Computed properties of HfTiSSe3 (C2/m)

This crystal was derived from HfZrSSe3 (C2/m; itself made from HfSe2 by substitution) by replacing Zr by Ti.

How was it computed?
Structure relaxed by r2SCAN+D3(BJ) in the program VASP. Also run on that structure: the hybrid HSEsol (VASP). Relaxed separately: rev-vdW-DF2 (VASP).

Computing times, on virtual CPUs of a shared Intel Xeon server
Method | k-points | One run
r2SCAN+D3(BJ) (VASP) | 8×5×8 | not given
r2SCAN+D3(BJ) (GPAW) | 8×5×8 | 26 min on 8 CPUs
rev-vdW-DF2 (VASP) | 8×5×8 | not given
r2SCAN (VASP) | 8×5×8 | not given
HSEsol (VASP) | 4×3×4 | not given
One run is the wall time to compute the 12-atom cell from scratch, at fixed geometry with those k-points, plus any analysis of its bands, orbitals and charges, which differs between methods.

The formation energy's elemental references include the S8 molecule. The density of states is a broadened average over interpolated bands, and can be 20% or more from the value at the Fermi level itself.

Where are the atoms?
The crystal is monoclinic (C2/m). Its primitive cell in POSCAR format:
HfTiSSe3
1.0
0 3.6181 0
-1.5494 0 6.0636
12.5176 -1.8091 -0.0564
S Se Ti Hf
2 6 2 2
Direct
0.0588 0.7266 0.1176
0.9412 0.2734 0.8824
0.6882 0.0197 0.3764
0.1888 0.523 0.3776
0.5668 0.2333 0.1336
0.4332 0.7667 0.8664
0.8112 0.477 0.6224
0.3118 0.9803 0.6236
0.7504 0.7506 0.5009
0.2496 0.2494 0.4991
0 0 0
0.5 0.5 0

What does the calculation predict?
Band gap (eV): r2SCAN+D3(BJ) gives 0.03, HSEsol gives 0.28, rev-vdW-DF2 gives 0.00
Formation energy (eV/atom): r2SCAN+D3(BJ) gives −1.507, rev-vdW-DF2 gives −1.334
Volume per atom (Å³): r2SCAN+D3(BJ) gives 22.86, rev-vdW-DF2 gives 22.57
Density of states within 0.4 eV of E_F (states/eV per atom): rev-vdW-DF2 gives 0.25

The r2SCAN+D3(BJ) gap is so narrow that the bands may be crossed or inverted.